Relaxed structures: CuSe

The crystal structure of CuSe was changed from P63/mmc to Cmcm, P4/nmm or rocksalt. The composition was held, and the atoms and the lattice relaxed within each structure's symmetry.

CuSe (P63/mmc), unstable to distortion according to a learned potential, relaxed in r2SCAN+D3(BJ) (VASP):
{"group": "P6_3/mmc", "cell": {"a": 3.964, "c": 17.201}, "sites": [["Cu", "2d", "1/3", "2/3", 0.75], ["Cu", "4f", "1/3", "2/3", 0.1076], ["Se", "2c", "1/3", "2/3", 0.25], ["Se", "4e", 0, 0, 0.0695]]}

CuSe (Cmcm), relaxed in r2SCAN+D3(BJ) (VASP):
{"group": "Cmcm", "cell": {"a": 3.889, "b": 6.993, "c": 16.975}, "sites": [["Cu", "4c", 0, 0.4286, 0.25], ["Cu", "8f", 0, 0.3484, 0.6117], ["Se", "4c", 0, 0.2465, 0.75], ["Se", "8f", 0, 0.0164, 0.5702]]}

CuSe (Cmcm), relaxed in PBE+D3(BJ) (VASP):
{"group": "Cmcm", "cell": {"a": 3.891, "b": 7.036, "c": 16.922}, "sites": [["Cu", "4c", 0, 0.4398, 0.25], ["Cu", "8f", 0, 0.3496, 0.6122], ["Se", "4c", 0, 0.2354, 0.75], ["Se", "8f", 0, 0.0187, 0.5709]]}

CuSe (P4/nmm), relaxed in r2SCAN+D3(BJ) (VASP):
{"group": "P4/nmm", "origin": 2, "cell": {"a": 3.737, "c": 5.331}, "sites": [["Cu", "2a", 0.25, 0.75, 0], ["Se", "2c", 0.25, 0.25, 0.2847]]}

CuSe (Fm-3m), relaxed in r2SCAN+D3(BJ) (VASP):
{"group": "Fm-3m", "cell": {"a": 5.067}, "sites": [["Cu", "4a", 0, 0, 0], ["Se", "4b", 0, 0, 0.5]]}

CuSe (Fm-3m), relaxed in PBE+D3(BJ) (VASP):
{"group": "Fm-3m", "cell": {"a": 5.064}, "sites": [["Cu", "4a", 0, 0, 0], ["Se", "4b", 0, 0, 0.5]]}
